Relaxed structures: YVO4

The amount of Pt in YVO4 was varied, by putting it in place of one V atom in cells of 36 and 24 atoms. In each cell the atoms and the lattice relaxed.

Pt substituting for V in YVO4 (I41/amd), 16.7% Pt, spin-polarized, relaxed in r2SCAN (VASP):
{"group": "I-4m2", "cell": {"a": 7.132, "c": 19.167}, "sites": [["O", "8i", 0, 0.1824, 0.6076], ["O", "8i", 0, 0.183, 0.2757], ["O", "8i", 0, 0.1836, 0.9429], ["O", "8i", 0, 0.3154, 0.4722], ["O", "8i", 0, 0.3157, 0.1424], ["O", "8i", 0, 0.3205, 0.8214], ["Pt", "2d", 0, 0.5, 0.75], ["V", "2a", 0, 0, 0], ["V", "4e", 0, 0, 0.3345], ["V", "4f", 0, 0.5, 0.0852], ["Y", "2b", 0, 0, 0.5], ["Y", "2c", 0, 0.5, 0.25], ["Y", "4e", 0, 0, 0.1665], ["Y", "4f", 0, 0.5, 0.578]]}

Pt substituting for V in YVO4 (I41/amd), 16.7% Pt, spin-polarized, relaxed in PBEsol (VASP):
{"group": "I-4m2", "cell": {"a": 7.108, "c": 19.021}, "sites": [["O", "8i", 0, 0.1829, 0.607], ["O", "8i", 0, 0.1834, 0.2754], ["O", "8i", 0, 0.1839, 0.9424], ["O", "8i", 0, 0.3149, 0.4724], ["O", "8i", 0, 0.3151, 0.1429], ["O", "8i", 0, 0.3207, 0.8221], ["Pt", "2d", 0, 0.5, 0.75], ["V", "2a", 0, 0, 0], ["V", "4e", 0, 0, 0.3347], ["V", "4f", 0, 0.5, 0.0854], ["Y", "2b", 0, 0, 0.5], ["Y", "2c", 0, 0.5, 0.25], ["Y", "4e", 0, 0, 0.1668], ["Y", "4f", 0, 0.5, 0.5776]]}

Pt substituting for V in YVO4 (I41/amd), 25% Pt, spin-polarized, relaxed in r2SCAN (VASP):
{"group": "P-4m2", "cell": {"a": 7.132, "c": 6.446}, "sites": [["O", "4j", 0, 0.182, 0.7097], ["O", "4j", 0, 0.3185, 0.0834], ["O", "4k", 0.1836, 0.5, 0.43], ["O", "4k", 0.316, 0.5, 0.8284], ["Pt", "1d", 0, 0, 0.5], ["V", "1b", 0.5, 0.5, 0], ["V", "2g", 0, 0.5, 0.2556], ["Y", "1a", 0, 0, 0], ["Y", "1c", 0.5, 0.5, 0.5], ["Y", "2g", 0, 0.5, 0.7572]]}

Pt substituting for V in YVO4 (I41/amd), 25% Pt, spin-polarized, relaxed in PBEsol (VASP):
{"group": "P-4m2", "cell": {"a": 7.107, "c": 6.398}, "sites": [["O", "4j", 0, 0.1821, 0.7114], ["O", "4j", 0, 0.3181, 0.0817], ["O", "4k", 0.184, 0.5, 0.431], ["O", "4k", 0.3156, 0.5, 0.8272], ["Pt", "1d", 0, 0, 0.5], ["V", "1b", 0.5, 0.5, 0], ["V", "2g", 0, 0.5, 0.2553], ["Y", "1a", 0, 0, 0], ["Y", "1c", 0.5, 0.5, 0.5], ["Y", "2g", 0, 0.5, 0.7564]]}
